Crystal record: W4As3Te2I3 (Pm)

W4As3Te2I3 was built from W4As3Te2Br3 (Pm; itself made from W2Se3Te by substitution) by replacing Br by I.

How was it computed?
The geometry is from PBE+D3(BJ) (GPAW, 500 eV cutoff) under symmetry constraints.

Computing times, on virtual CPUs of a shared server
Method | k-points | One run
PBE+D3(BJ) (GPAW) | 6×10×3 | 2.1 min on 8 CPUs
r2SCAN+rVV10 (VASP) | 6×10×3 | not given
One run is the wall time to compute the 12-atom cell from scratch, at fixed geometry with those k-points, plus any analysis of its bands, orbitals and charges, which differs between methods.

The density of states is a broadened average over interpolated bands, and can be 20% or more from the value at the Fermi level itself. The formation energy's elemental references include the I2 molecule. The k-mesh alone can make changes of about 3% in the density of states, so its trend here is hardly resolved.

Where are the atoms?
The crystal is monoclinic (Pm). Its primitive cell in POSCAR format:
W4As3Te2I3
1.0
6.032 0 0.0881
0 3.4416 0
0.2309 0 13.288
As I Te W
3 3 2 4
Direct
0.3488 0 0.128
0.4839 0.5 0.6055
0.858 0.5 0.1133
0.002 0 0.6239
0.9927 0 0.8783
0.4816 0.5 0.9239
0.3372 0 0.373
0.8367 0.5 0.3828
0.997 0 0.2369
0.3919 0 0.7469
0.5333 0.5 0.2366
0.7369 0.5 0.7509

What does the calculation predict?
Property | PBE+D3(BJ)
Formation energy (eV/atom) | 0.106
Volume per atom (Å³) | 22.98
Density of states within 0.4 eV of E_F (states/eV per atom) | 0.48

It has no band gap in PBE+D3(BJ), and the states at the Fermi level are mainly W d.

What is known of its stability?
In PBE+D3(BJ) it is unstable against its elements.